Relaxed structures: CsGaTe2

Biaxial strain was applied to CsGaTe2 in the (010) plane. Positive strain is tensile. The atoms and the rest of the lattice relaxed, so that the only stress is the imposed one.

CsGaTe2 (C2/c), -1% biaxial strain in the (010) plane, relaxed in PBEsol (GPAW):
{"group": "C2/c", "cell": {"a": 11.713, "b": 11.952, "c": 17.673, "beta": 99.53}, "sites": [["Cs", "8f", 0.037, 0.1871, 0.4011], ["Cs", "8f", 0.2144, 0.4371, 0.108], ["Ga", "8f", 0.1043, 0.1884, 0.6701], ["Ga", "8f", 0.1448, 0.4365, 0.8287], ["Te", "4e", 0, 0.05, 0.75], ["Te", "4e", 0, 0.4245, 0.25], ["Te", "8f", 0.0442, 0.313, 0.922], ["Te", "8f", 0.2072, 0.0616, 0.5785], ["Te", "8f", 0.2352, 0.1877, 0.2508]]}

CsGaTe2 (C2/c), -2% biaxial strain in the (010) plane, relaxed in PBEsol (GPAW):
{"group": "C2/c", "cell": {"a": 11.594, "b": 12.072, "c": 17.495, "beta": 99.53}, "sites": [["Cs", "8f", 0.0367, 0.1871, 0.4011], ["Cs", "8f", 0.2143, 0.4372, 0.1078], ["Ga", "8f", 0.1044, 0.1885, 0.6696], ["Ga", "8f", 0.1452, 0.4363, 0.8289], ["Te", "4e", 0, 0.0507, 0.75], ["Te", "4e", 0, 0.4252, 0.25], ["Te", "8f", 0.0448, 0.313, 0.9228], ["Te", "8f", 0.2069, 0.0614, 0.5775], ["Te", "8f", 0.2341, 0.1877, 0.251]]}

CsGaTe2 (C2/c), -3% biaxial strain in the (010) plane, relaxed in PBEsol (GPAW):
{"group": "C2/c", "cell": {"a": 11.476, "b": 12.191, "c": 17.316, "beta": 99.53}, "sites": [["Cs", "8f", 0.0363, 0.1869, 0.4013], ["Cs", "8f", 0.2142, 0.4372, 0.1076], ["Ga", "8f", 0.1044, 0.1884, 0.6691], ["Ga", "8f", 0.1457, 0.4361, 0.829], ["Te", "4e", 0, 0.0512, 0.75], ["Te", "4e", 0, 0.4257, 0.25], ["Te", "8f", 0.0454, 0.3129, 0.9236], ["Te", "8f", 0.2066, 0.0611, 0.5765], ["Te", "8f", 0.2331, 0.1879, 0.2513]]}

CsGaTe2 (C2/c), -3% biaxial strain in the (010) plane, other dimensions held, relaxed in PBEsol (GPAW):
{"group": "C2/c", "cell": {"a": 11.476, "b": 11.832, "c": 17.316, "beta": 99.53}, "sites": [["Cs", "8f", 0.0362, 0.1874, 0.4017], ["Cs", "8f", 0.2143, 0.4368, 0.108], ["Ga", "8f", 0.104, 0.1875, 0.6687], ["Ga", "8f", 0.1458, 0.4368, 0.8288], ["Te", "4e", 0, 0.0471, 0.75], ["Te", "4e", 0, 0.4217, 0.25], ["Te", "8f", 0.046, 0.3131, 0.9242], ["Te", "8f", 0.2063, 0.0606, 0.5749], ["Te", "8f", 0.2324, 0.188, 0.2517]]}
